Relaxed structures: InAlS3

The amount of Sn in InAlS3 was varied, by putting it in place of one In atom in cells of 40 and 20 atoms. In each cell the atoms and the lattice relaxed.

InAlS3 (P63/mmc), relaxed in r2SCAN (VASP):
{"group": "P6_3/mmc", "cell": {"a": 3.939, "c": 15.341}, "sites": [["Al", "2c", "1/3", "2/3", 0.25], ["In", "2a", 0, 0, 0], ["S", "2b", 0, 0, 0.25], ["S", "4f", "1/3", "2/3", 0.0896]]}

InAlS3 (P63/mmc), relaxed in PBE+D3 (ABINIT) (doubtful):
{"group": "P6_3/mmc", "cell": {"a": 3.957, "c": 15.234}, "sites": [["Al", "2c", "1/3", "2/3", 0.25], ["In", "2a", 0, 0, 0], ["S", "2b", 0, 0, 0.25], ["S", "4f", "1/3", "2/3", 0.0899]]}

Sn substituting for In in InAlS3 (P63/mmc), 12.5% Sn, spin-polarized, relaxed in r2SCAN (VASP):
{"group": "P-3m1", "cell": {"a": 7.894, "c": 15.35}, "sites": [["Al", "2d", "1/3", "2/3", 0.7495], ["Al", "6i", 0.167, 0.334, 0.2489], ["In", "1a", 0, 0, 0], ["In", "3e", 0, 0.5, 0], ["In", "3f", 0, 0.5, 0.5], ["S", "2c", 0, 0, 0.2541], ["S", "2d", "1/3", "2/3", 0.5899], ["S", "2d", "1/3", "2/3", 0.9116], ["S", "6i", 0.0011, 0.5005, 0.7511], ["S", "6i", 0.1661, 0.3322, 0.0896], ["S", "6i", 0.1713, 0.3425, 0.4092], ["Sn", "1b", 0, 0, 0.5]]}

Sn substituting for In in InAlS3 (P63/mmc), 12.5% Sn, spin-polarized, relaxed in PBEsol (Quantum ESPRESSO):
{"group": "P-3m1", "cell": {"a": 7.893, "c": 15.211}, "sites": [["Al", "2d", "1/3", "2/3", 0.7497], ["Al", "6i", 0.167, 0.3339, 0.2489], ["In", "1a", 0, 0, 0], ["In", "3e", 0, 0.5, 0], ["In", "3f", 0, 0.5, 0.5], ["S", "2c", 0, 0, 0.2559], ["S", "2d", "1/3", "2/3", 0.5898], ["S", "2d", "1/3", "2/3", 0.9116], ["S", "6i", 0.001, 0.5005, 0.7509], ["S", "6i", 0.1661, 0.3321, 0.0896], ["S", "6i", 0.1713, 0.3427, 0.4093], ["Sn", "1b", 0, 0, 0.5]]}

Sn substituting for In in InAlS3 (P63/mmc), 25% Sn, relaxed in r2SCAN (VASP):
{"group": "P-3m1", "cell": {"a": 3.959, "c": 30.704}, "sites": [["Al", "2d", "1/3", "2/3", 0.3756], ["Al", "2d", "1/3", "2/3", 0.8731], ["In", "1b", 0, 0, 0.5], ["In", "2c", 0, 0, 0.2509], ["S", "2c", 0, 0, 0.1248], ["S", "2c", 0, 0, 0.3754], ["S", "2d", "1/3", "2/3", 0.2954], ["S", "2d", "1/3", "2/3", 0.4555], ["S", "2d", "1/3", "2/3", 0.7936], ["S", "2d", "1/3", "2/3", 0.9531], ["Sn", "1a", 0, 0, 0]]}

Sn substituting for In in InAlS3 (P63/mmc), 25% Sn, relaxed in PBEsol (Quantum ESPRESSO):
{"group": "P-3m1", "cell": {"a": 3.957, "c": 30.439}, "sites": [["Al", "2d", "1/3", "2/3", 0.3756], ["Al", "2d", "1/3", "2/3", 0.8729], ["In", "1b", 0, 0, 0.5], ["In", "2c", 0, 0, 0.2509], ["S", "2c", 0, 0, 0.1238], ["S", "2c", 0, 0, 0.3752], ["S", "2d", "1/3", "2/3", 0.2953], ["S", "2d", "1/3", "2/3", 0.4555], ["S", "2d", "1/3", "2/3", 0.7936], ["S", "2d", "1/3", "2/3", 0.9531], ["Sn", "1a", 0, 0, 0]]}

Sn substituting for In in InAlS3 (P63/mmc), 25% Sn, relaxed in PBE+D3 (ABINIT) (doubtful):
{"group": "P-3m1", "cell": {"a": 3.977, "c": 30.506}, "sites": [["Al", "2d", "1/3", "2/3", 0.3756], ["Al", "2d", "1/3", "2/3", 0.8729], ["In", "1b", 0, 0, 0.5], ["In", "2c", 0, 0, 0.2511], ["S", "2c", 0, 0, 0.1247], ["S", "2c", 0, 0, 0.3753], ["S", "2d", "1/3", "2/3", 0.2957], ["S", "2d", "1/3", "2/3", 0.4553], ["S", "2d", "1/3", "2/3", 0.7937], ["S", "2d", "1/3", "2/3", 0.9527], ["Sn", "1a", 0, 0, 0]]}
